Cubic Zr12In2BiSb from first principles

Zr12In2BiSb was modelled from Ti6InBi (Pm-3) by replacing Ti by Zr, then replacing 50% of the Bi by Sb in an ordered pattern.

How was it computed?
The geometry is from r2SCAN (VASP, 450 eV cutoff) under symmetry constraints. Single-point runs followed with optPBE-vdW (VASP). Values from PBEsol (VASP) and the machine-learned potential PET-OMAD-S follow a separate relaxation.

Computing times, on virtual CPUs of a shared AMD EPYC server
Method | k-points | One run
r2SCAN (VASP) | 6×6×6 | 3.2 min on 16 CPUs
PBEsol (VASP) | 6×6×6 | 2.5 min on 8 CPUs
optPBE-vdW (VASP) | 6×6×6 | 4.2 min on 4 CPUs
PET-OMAD-S | n/a | under 1 s on 1 CPU
One run is the wall time to compute the 16-atom cell from scratch, at fixed geometry with those k-points, plus any analysis of its bands, orbitals and charges, which differs between methods.

optPBE-vdW is a nonlocal van der Waals functional whose exchange was fitted to molecular dimers. The density of states is a broadened average over interpolated bands, and can be 20% or more from the value at the Fermi level itself. The k-mesh alone can make changes of about 3% in the density of states, so its trend here is hardly resolved.

Where are the atoms?
Cubic, Fm-3 (No. 202), with a = 11.314 Å
Zr 48h (0, 0.1264, 0.2435)
In 8c (1/4, 1/4, 1/4)
Sb 4a (0, 0, 0)
Bi 4b (0, 0, 1/2)

What does the calculation predict?
Property | r2SCAN | PBEsol | PET-OMAD-S | optPBE-vdW
Formation energy (eV/atom) | −0.337 | −0.330 | −0.338 | n/a
Volume per atom (Å³) | 22.63 | 21.83 | 21.66 | n/a
Bulk modulus (GPa) | n/a | n/a | 96 | n/a
Density of states within 0.4 eV of E_F (states/eV per atom) | 1.13 | 1.20 | n/a | 1.24

It has no band gap in r2SCAN, and the states at the Fermi level are mainly Zr d.

What is known of its stability?
At 0 K, PET-OMAD-S finds no imaginary vibration at the zone centre. Its r2SCAN energy of mixing from Zr6InBi and Zr6InSb in the Pm-3 structure is −6 meV/atom.